Relaxed structures: GeSe

In GeSe, every Se atom was replaced by S or Te. Each began in the structure of GeSe, and the atoms and the lattice relaxed within its symmetry.

GeSe (Fm-3m), unstable to distortion according to a learned potential, relaxed in LDA (our DFT code):
{"group": "Fm-3m", "cell": {"a": 5.517}, "sites": [["Ge", "4a", 0, 0, 0], ["Se", "4b", 0, 0, 0.5]]}

GeSe (Fm-3m), unstable to distortion according to a learned potential, relaxed in rev-vdW-DF2 (CP2K):
{"group": "Fm-3m", "cell": {"a": 5.699}, "sites": [["Ge", "4a", 0, 0, 0], ["Se", "4b", 0, 0, 0.5]]}

GeS (Fm-3m), unstable to distortion according to a learned potential, relaxed in PBEsol (VASP):
{"group": "Fm-3m", "cell": {"a": 5.337}, "sites": [["Ge", "4a", 0, 0, 0], ["S", "4b", 0, 0, 0.5]]}

GeS (Fm-3m), unstable to distortion according to a learned potential, relaxed in rev-vdW-DF2 (CP2K):
{"group": "Fm-3m", "cell": {"a": 5.456}, "sites": [["Ge", "4a", 0, 0, 0], ["S", "4b", 0, 0, 0.5]]}

GeTe (Fm-3m), unstable to distortion according to a learned potential, relaxed in rev-vdW-DF2 (CP2K):
{"group": "Fm-3m", "cell": {"a": 6.074}, "sites": [["Ge", "4a", 0, 0, 0], ["Te", "4b", 0, 0, 0.5]]}

GeS (Fm-3m), held on the lattice of GeSe, relaxed in PBEsol (VASP):
{"group": "Fm-3m", "cell": {"a": 5.562}, "sites": [["Ge", "4a", 0, 0, 0], ["S", "4b", 0, 0, 0.5]]}

GeS (Fm-3m), held on the lattice of GeSe, relaxed in rev-vdW-DF2 (CP2K):
{"group": "Fm-3m", "cell": {"a": 5.699}, "sites": [["Ge", "4a", 0, 0, 0], ["S", "4b", 0, 0, 0.5]]}
